Relaxed structures: Ti2CSn

In Ti2CSn, every Ti atom was replaced by Zr, Hf or Ta. Each began in the structure of Ti2CSn, and the atoms and the lattice relaxed within its symmetry.

Ti2CSn (R-3m), relaxed in r2SCAN (our DFT code):
{"group": "R-3m", "cell": {"a": 3.175, "c": 20.742}, "sites": [["C", "3b", 0, 0, 0.5], ["Sn", "3a", 0, 0, 0], ["Ti", "6c", 0, 0, 0.2192]]}

Ti2CSn (R-3m), relaxed in PBEsol (our DFT code):
{"group": "R-3m", "cell": {"a": 3.147, "c": 20.608}, "sites": [["C", "3b", 0, 0, 0.5], ["Sn", "3a", 0, 0, 0], ["Ti", "6c", 0, 0, 0.2194]]}

Ti2CSn (R-3m), relaxed in optB86b-vdW (VASP):
{"group": "R-3m", "cell": {"a": 3.169, "c": 20.67}, "sites": [["C", "3b", 0, 0, 0.5], ["Sn", "3a", 0, 0, 0], ["Ti", "6c", 0, 0, 0.2196]]}

Ti2CSn (R-3m), relaxed in vdW-DF2 (VASP):
{"group": "R-3m", "cell": {"a": 3.263, "c": 21.16}, "sites": [["C", "3b", 0, 0, 0.5], ["Sn", "3a", 0, 0, 0], ["Ti", "6c", 0, 0, 0.2183]]}

Ti2CSn (R-3m), relaxed in r2SCAN+SOC (our DFT code):
{"group": "R-3m", "cell": {"a": 3.175, "c": 20.734}, "sites": [["C", "3b", 0, 0, 0.5], ["Sn", "3a", 0, 0, 0], ["Ti", "6c", 0, 0, 0.2193]]}

Ti2CSn (R-3m), relaxed in HSE06 (our DFT code):
{"group": "R-3m", "cell": {"a": 3.156, "c": 20.649}, "sites": [["C", "3b", 0, 0, 0.5], ["Sn", "3a", 0, 0, 0], ["Ti", "6c", 0, 0, 0.2193]]}

Zr2CSn (R-3m), relaxed in PBEsol (our DFT code):
{"group": "R-3m", "cell": {"a": 3.349, "c": 21.894}, "sites": [["C", "3b", 0, 0, 0.5], ["Sn", "3a", 0, 0, 0], ["Zr", "6c", 0, 0, 0.2228]]}

Zr2CSn (R-3m), relaxed in optB86b-vdW (VASP):
{"group": "R-3m", "cell": {"a": 3.374, "c": 21.944}, "sites": [["C", "3b", 0, 0, 0.5], ["Sn", "3a", 0, 0, 0], ["Zr", "6c", 0, 0, 0.2228]]}

Zr2CSn (R-3m), relaxed in vdW-DF2 (VASP):
{"group": "R-3m", "cell": {"a": 3.476, "c": 22.429}, "sites": [["C", "3b", 0, 0, 0.5], ["Sn", "3a", 0, 0, 0], ["Zr", "6c", 0, 0, 0.2218]]}

Zr2CSn (R-3m), relaxed in r2SCAN+SOC (our DFT code):
{"group": "R-3m", "cell": {"a": 3.39, "c": 21.978}, "sites": [["C", "3b", 0, 0, 0.5], ["Sn", "3a", 0, 0, 0], ["Zr", "6c", 0, 0, 0.2226]]}

Zr2CSn (R-3m), relaxed in HSE06 (our DFT code):
{"group": "R-3m", "cell": {"a": 3.369, "c": 22.017}, "sites": [["C", "3b", 0, 0, 0.5], ["Sn", "3a", 0, 0, 0], ["Zr", "6c", 0, 0, 0.2221]]}

Hf2CSn (R-3m), relaxed in optB86b-vdW (VASP):
{"group": "R-3m", "cell": {"a": 3.343, "c": 21.571}, "sites": [["C", "3b", 0, 0, 0.5], ["Hf", "6c", 0, 0, 0.2223], ["Sn", "3a", 0, 0, 0]]}

Hf2CSn (R-3m), relaxed in vdW-DF2 (VASP):
{"group": "R-3m", "cell": {"a": 3.439, "c": 22.057}, "sites": [["C", "3b", 0, 0, 0.5], ["Hf", "6c", 0, 0, 0.2214], ["Sn", "3a", 0, 0, 0]]}

Hf2CSn (R-3m), relaxed in r2SCAN+SOC (our DFT code):
{"group": "R-3m", "cell": {"a": 3.349, "c": 21.591}, "sites": [["C", "3b", 0, 0, 0.5], ["Hf", "6c", 0, 0, 0.2222], ["Sn", "3a", 0, 0, 0]]}

Ta2CSn (R-3m), relaxed in PBEsol (our DFT code):
{"group": "R-3m", "cell": {"a": 3.175, "c": 21.387}, "sites": [["C", "3b", 0, 0, 0.5], ["Sn", "3a", 0, 0, 0], ["Ta", "6c", 0, 0, 0.2209]]}

Ta2CSn (R-3m), relaxed in optB86b-vdW (VASP):
{"group": "R-3m", "cell": {"a": 3.196, "c": 21.467}, "sites": [["C", "3b", 0, 0, 0.5], ["Sn", "3a", 0, 0, 0], ["Ta", "6c", 0, 0, 0.221]]}

Ta2CSn (R-3m), relaxed in vdW-DF2 (VASP):
{"group": "R-3m", "cell": {"a": 3.288, "c": 21.958}, "sites": [["C", "3b", 0, 0, 0.5], ["Sn", "3a", 0, 0, 0], ["Ta", "6c", 0, 0, 0.2202]]}

Ta2CSn (R-3m), relaxed in r2SCAN+SOC (our DFT code):
{"group": "R-3m", "cell": {"a": 3.197, "c": 21.431}, "sites": [["C", "3b", 0, 0, 0.5], ["Sn", "3a", 0, 0, 0], ["Ta", "6c", 0, 0, 0.2207]]}

Ta2CSn (R-3m), relaxed in HSE06 (our DFT code):
{"group": "R-3m", "cell": {"a": 3.193, "c": 21.422}, "sites": [["C", "3b", 0, 0, 0.5], ["Sn", "3a", 0, 0, 0], ["Ta", "6c", 0, 0, 0.2202]]}

Zr2CSn (R-3m), held on the lattice of Ti2CSn, relaxed in r2SCAN (our DFT code):
{"group": "R-3m", "cell": {"a": 3.175, "c": 20.743}, "sites": [["C", "3b", 0, 0, 0.5], ["Sn", "3a", 0, 0, 0], ["Zr", "6c", 0, 0, 0.2261]]}

Zr2CSn (R-3m), held on the lattice of Ti2CSn, relaxed in PBEsol (our DFT code):
{"group": "R-3m", "cell": {"a": 3.147, "c": 20.608}, "sites": [["C", "3b", 0, 0, 0.5], ["Sn", "3a", 0, 0, 0], ["Zr", "6c", 0, 0, 0.2263]]}

Zr2CSn (R-3m), held on the lattice of Ti2CSn, relaxed in optB86b-vdW (VASP):
{"group": "R-3m", "cell": {"a": 3.169, "c": 20.671}, "sites": [["C", "3b", 0, 0, 0.5], ["Sn", "3a", 0, 0, 0], ["Zr", "6c", 0, 0, 0.2263]]}

Zr2CSn (R-3m), held on the lattice of Ti2CSn, relaxed in vdW-DF2 (VASP):
{"group": "R-3m", "cell": {"a": 3.263, "c": 21.159}, "sites": [["C", "3b", 0, 0, 0.5], ["Sn", "3a", 0, 0, 0], ["Zr", "6c", 0, 0, 0.2256]]}

Zr2CSn (R-3m), held on the lattice of Ti2CSn, relaxed in r2SCAN+SOC (our DFT code):
{"group": "R-3m", "cell": {"a": 3.175, "c": 20.734}, "sites": [["C", "3b", 0, 0, 0.5], ["Sn", "3a", 0, 0, 0], ["Zr", "6c", 0, 0, 0.2261]]}

Zr2CSn (R-3m), held on the lattice of Ti2CSn, relaxed in HSE06 (our DFT code):
{"group": "R-3m", "cell": {"a": 3.156, "c": 20.65}, "sites": [["C", "3b", 0, 0, 0.5], ["Sn", "3a", 0, 0, 0], ["Zr", "6c", 0, 0, 0.226]]}
